Ta3W2CN4 (P3m1)

This crystal was derived from Ta3Nb2CN4 (P3m1; itself made from TaN by substitution) by replacing Nb by W.

How was it computed?
Structure relaxed by r2SCAN in our DFT code. Also run on that structure: RPA@r2SCAN (VASP). Relaxed separately: the machine-learned potential PET-OMat-S and rVV10 (our DFT code).

Computing times, on virtual CPUs of a shared AMD EPYC server
Method | k-points | One run
r2SCAN (our DFT code) | 12×12×2 | 53 s on 1 CPU
r2SCAN (VASP) | 12×12×2 | not given
rVV10 (our DFT code) | 12×12×2 | 57 s on 1 CPU
r2SCAN+SOC (our DFT code) | 12×12×2 | 97 s on 1 CPU
HSE06 (our DFT code) | 11×11×2 | 45 s on 4 CPUs
RPA@r2SCAN (VASP) | n/a | not given
PET-OMat-S | n/a | under 1 s on 1 CPU
One run is the wall time to compute the 10-atom cell from scratch, at fixed geometry with those k-points, plus any analysis of its bands, orbitals and charges, which differs between methods. The RPA's time for a cell covers about twenty starts of its program, on the primitive cell and several k-meshes, which count as one run.

The formation energy's elemental references include diamond-cubic C. The RPA's numerical error is about 5 meV per atom in a crystal with a clear gap and 15 in one without, or at times three times that, so it doesn't resolve smaller differences. The density of states is a broadened average over interpolated bands, and can be 20% or more from the value at the Fermi level itself.

Where are the atoms?
The crystal is trigonal (P3m1). Its primitive cell in POSCAR format:
Ta3W2CN4
1.0
2.9241 0 0
-1.4621 2.5324 0
0 0 14.3222
C N W Ta
1 4 2 3
Direct
0 0 0.594
0 0 0.0038
0 0 0.1983
0 0 0.3996
0 0 0.8032
0.3333 0.6667 0.1009
0.3333 0.6667 0.5001
0.3333 0.6667 0.2997
0.3333 0.6667 0.6989
0.3333 0.6667 0.9016

What is known of its stability?
At 0 K, PET-OMat-S finds no imaginary vibration in a supercell of 40 atoms.

What does the calculation predict?
Property | r2SCAN | RPA@r2SCAN | PET-OMat-S | rVV10
Formation energy (eV/atom) | −0.834 | −0.768 | −0.755 | −0.684
Volume per atom (Å³) | 10.61 | n/a | 10.80 | 11.00
Bulk modulus (GPa) | n/a | n/a | 345 | n/a
Density of states at E_F (states/eV per atom) | 0.22 | n/a | n/a | 0.25

It has no band gap in r2SCAN, and the states at the Fermi level are mainly W d and Ta d. It has none in HSE06 either.